Relaxed structures: PdNi

One point defect at a time was put into PdNi: Ni vacancy; Pd vacancy. The perfect cell has 36 atoms. Its lattice was held, and the atoms relaxed.

A neutral Ni vacancy in PdNi (P-6m2), 36-atom cell, spin-polarized, relaxed in PBEsol (VASP):
{"group": "P-6m2", "cell": {"a": 7.969, "c": 8.346}, "sites": [["Ni", "1b", 0, 0, 0.5], ["Ni", "1c", "1/3", "2/3", 0], ["Ni", "1d", "1/3", "2/3", 0.5], ["Ni", "1e", "2/3", "1/3", 0], ["Ni", "1f", "2/3", "1/3", 0.5], ["Ni", "6l", 0.3408, 0.0019, 0], ["Ni", "6m", 0.0021, 0.3289, 0.5], ["Pd", "6n", 0.1101, 0.2202, 0.2415], ["Pd", "6n", 0.1111, 0.5556, 0.2525], ["Pd", "6n", 0.4436, 0.2218, 0.2505]]}

A neutral Pd vacancy in PdNi (P-6m2), 36-atom cell, spin-polarized, relaxed in PBEsol (VASP):
{"group": "P-6m2", "cell": {"a": 7.969, "c": 8.346}, "sites": [["Ni", "6n", 0.2144, 0.1072, 0.2457], ["Ni", "6n", 0.2215, 0.443, 0.2493], ["Ni", "6n", 0.5547, 0.1094, 0.248], ["Pd", "1b", 0, 0, 0.5], ["Pd", "1c", "1/3", "2/3", 0], ["Pd", "1d", "1/3", "2/3", 0.5], ["Pd", "1e", "2/3", "1/3", 0], ["Pd", "1f", "2/3", "1/3", 0.5], ["Pd", "6l", 0.0001, 0.3265, 0], ["Pd", "6m", 0.3333, 0.0007, 0.5]]}
